Computed properties of Hf2GaAl (Fm-3m)

This crystal was modelled from Sc2GaAl (Fm-3m) by replacing Sc by Hf.

The geometry is from r2SCAN (our DFT code, 500 eV cutoff) under symmetry constraints. Single-point runs followed with AM05+SOC (VASP). Values from the hybrid HSE06 (our DFT code) and PBEsol (our DFT code) follow a separate relaxation.

Computing times, on virtual CPUs of a shared AMD EPYC server
Method | k-points | One run
r2SCAN (our DFT code) | 10×10×10 | 27 s on 1 CPU
r2SCAN (GPAW) | 10×10×10 | not given
PBEsol (our DFT code) | 10×10×10 | 20 s on 1 CPU
AM05+SOC (VASP) | 10×10×10 | not given
r2SCAN (our DFT code, second run) | 10×10×10 | 16 s on 1 CPU
MS-B86bl (VASP) | 10×10×10 | not given
HSE06 (our DFT code) | 8×8×8 | 29 s on 4 CPUs
One run is the wall time to compute the 4-atom cell from scratch, at fixed geometry with those k-points, plus any analysis of its bands, orbitals and charges, which differs between methods.

A machine-learned potential finds that this structure, once disturbed, distorts and gains at least 146 meV per atom. The Fermi velocity is from interpolated bands, which at times puts it 10 to 20% too low. HSE06 tends to make a metal's bands too wide and its moments too large, so a GGA is often nearer to measurement. The density of states is a broadened average over interpolated bands, and can be 20% or more from the value at the Fermi level itself.

Property | r2SCAN | HSE06 | PBEsol | AM05+SOC
Formation energy (eV/atom) | −0.240 | −0.208 | −0.239 | n/a
Volume per atom (Å³) | 18.50 | 18.68 | 18.19 | n/a
Density of states at E_F (states/eV per atom) | 0.96 | 0.93 | 1.05 | 1.10
Highest phonon at Γ (cm⁻¹) | n/a | 237 | 242 | n/a
Mean Fermi velocity (10⁵ m/s) | 4.7 | 4.5 | 4.4 | n/a

It has no band gap in r2SCAN, and the states at the Fermi level are mainly Hf d. It has none in HSE06 either.

At 0 K, PBEsol finds it unstable against strain.

The crystal is cubic (Fm-3m). Its primitive cell in extended XYZ format, in Å:
4
Lattice="0 3.3321 3.3321 3.3321 0 3.3321 3.3321 3.3321 0" pbc="T T T"
Al 3.332 3.332 3.332
Hf 1.666 1.666 1.666
Hf 4.998 4.998 4.998
Ga 0 0 0